Relaxed structures: Zr3TaNi2

In Zr3TaNi2, every Zr atom was replaced by Ti or Hf. Each began in the structure of Zr3TaNi2, and the atoms and the lattice relaxed within its symmetry.

Zr3TaNi2 (Fmm2), relaxed in PBEsol:
{"group": "Fmm2", "cell": {"a": 5.033, "b": 8.967, "c": 9.009}, "sites": [["Ni", "8b", 0.25, 0.25, 0.409], ["Ta", "4a", 0, 0, 0.3233], ["Zr", "4a", 0, 0, 0], ["Zr", "8c", 0, 0.1603, 0.6615]]}

Zr3TaNi2 (Fmm2), relaxed in r2SCAN+rVV10:
{"group": "Fmm2", "cell": {"a": 5.104, "b": 8.895, "c": 9.128}, "sites": [["Ni", "8b", 0.25, 0.25, 0.409], ["Ta", "4a", 0, 0, 0.3227], ["Zr", "4a", 0, 0, 0.9999], ["Zr", "8c", 0, 0.1618, 0.6619]]}

Zr3TaNi2 (Fmm2), relaxed in HSE06:
{"group": "Fmm2", "cell": {"a": 5.18, "b": 8.769, "c": 9.193}, "sites": [["Ni", "8b", 0.25, 0.25, 0.4093], ["Ta", "4a", 0, 0, 0.321], ["Zr", "4a", 0, 0, 0.9999], ["Zr", "8c", 0, 0.1631, 0.6624]]}

Zr3TaNi2 (Fmm2), relaxed in HSEsol:
{"group": "Fmm2", "cell": {"a": 5.125, "b": 8.705, "c": 9.115}, "sites": [["Ni", "8b", 0.25, 0.25, 0.4093], ["Ta", "4a", 0, 0, 0.3212], ["Zr", "4a", 0, 0, 0.9998], ["Zr", "8c", 0, 0.1627, 0.6624]]}

Ti3TaNi2 (Fmm2), relaxed in PBEsol:
{"group": "Fmm2", "cell": {"a": 4.825, "b": 8.729, "c": 8.262}, "sites": [["Ni", "8b", 0.25, 0.25, 0.0881], ["Ta", "4a", 0, 0, 0.679], ["Ti", "4a", 0, 0, 0.002], ["Ti", "8c", 0, 0.1553, 0.3392]]}

Ti3TaNi2 (Fmm2), relaxed in r2SCAN+rVV10:
{"group": "Fmm2", "cell": {"a": 4.864, "b": 8.774, "c": 8.249}, "sites": [["Ni", "8b", 0.25, 0.25, 0.0881], ["Ta", "4a", 0, 0, 0.6784], ["Ti", "4a", 0, 0, 0.0024], ["Ti", "8c", 0, 0.1554, 0.3393]]}

Ti3TaNi2 (Fmm2), relaxed in HSE06:
{"group": "Fmm2", "cell": {"a": 4.889, "b": 8.988, "c": 8.035}, "sites": [["Ni", "8b", 0.25, 0.25, 0.0886], ["Ta", "4a", 0, 0, 0.6762], ["Ti", "4a", 0, 0, 0.0021], ["Ti", "8c", 0, 0.1525, 0.3401]]}

Ti3TaNi2 (Fmm2), relaxed in HSEsol:
{"group": "Fmm2", "cell": {"a": 4.847, "b": 8.913, "c": 7.96}, "sites": [["Ni", "8b", 0.25, 0.25, 0.0885], ["Ta", "4a", 0, 0, 0.6767], ["Ti", "4a", 0, 0, 0.0019], ["Ti", "8c", 0, 0.1527, 0.34]]}

Hf3TaNi2 (Fmm2), relaxed in r2SCAN+rVV10:
{"group": "Fmm2", "cell": {"a": 5.075, "b": 8.987, "c": 8.854}, "sites": [["Hf", "4a", 0, 0, 0.0003], ["Hf", "8c", 0, 0.161, 0.3394], ["Ni", "8b", 0.25, 0.25, 0.0906], ["Ta", "4a", 0, 0, 0.6755]]}

Hf3TaNi2 (Fmm2), relaxed in HSE06:
{"group": "Fmm2", "cell": {"a": 5.142, "b": 9.067, "c": 8.824}, "sites": [["Hf", "4a", 0, 0, 0], ["Hf", "8c", 0, 0.1607, 0.3399], ["Ni", "8b", 0.25, 0.25, 0.0911], ["Ta", "4a", 0, 0, 0.6736]]}

Hf3TaNi2 (Fmm2), relaxed in HSEsol:
{"group": "Fmm2", "cell": {"a": 5.084, "b": 9.011, "c": 8.729}, "sites": [["Hf", "4a", 0, 0, 0.0001], ["Hf", "8c", 0, 0.1604, 0.3398], ["Ni", "8b", 0.25, 0.25, 0.091], ["Ta", "4a", 0, 0, 0.674]]}

Ti3TaNi2 (Fmm2), held on the lattice of Zr3TaNi2, relaxed in r2SCAN:
{"group": "Fmm2", "cell": {"a": 5.125, "b": 8.912, "c": 9.161}, "sites": [["Ni", "8b", 0.25, 0.25, 0.4108], ["Ta", "4a", 0, 0, 0.3202], ["Ti", "4a", 0, 0, 0.9991], ["Ti", "8c", 0, 0.1646, 0.6617]]}

Ti3TaNi2 (Fmm2), held on the lattice of Zr3TaNi2, relaxed in PBEsol:
{"group": "Fmm2", "cell": {"a": 5.033, "b": 8.968, "c": 9.009}, "sites": [["Ni", "8b", 0.25, 0.25, 0.4107], ["Ta", "4a", 0, 0, 0.3223], ["Ti", "4a", 0, 0, 0.9985], ["Ti", "8c", 0, 0.1608, 0.6611]]}

Ti3TaNi2 (Fmm2), held on the lattice of Zr3TaNi2, relaxed in r2SCAN+rVV10:
{"group": "Fmm2", "cell": {"a": 5.104, "b": 8.894, "c": 9.129}, "sites": [["Ni", "8b", 0.25, 0.25, 0.4109], ["Ta", "4a", 0, 0, 0.3202], ["Ti", "4a", 0, 0, 0.9991], ["Ti", "8c", 0, 0.1641, 0.6616]]}

Ti3TaNi2 (Fmm2), held on the lattice of Zr3TaNi2, relaxed in HSE06:
{"group": "Fmm2", "cell": {"a": 5.179, "b": 8.771, "c": 9.192}, "sites": [["Ni", "8b", 0.25, 0.25, 0.4115], ["Ta", "4a", 0, 0, 0.3159], ["Ti", "4a", 0, 0, 0.9993], ["Ti", "8c", 0, 0.169, 0.663]]}

Ti3TaNi2 (Fmm2), held on the lattice of Zr3TaNi2, relaxed in HSEsol:
{"group": "Fmm2", "cell": {"a": 5.124, "b": 8.705, "c": 9.115}, "sites": [["Ni", "8b", 0.25, 0.25, 0.4116], ["Ta", "4a", 0, 0, 0.3167], ["Ti", "4a", 0, 0, 0.9992], ["Ti", "8c", 0, 0.1682, 0.6627]]}
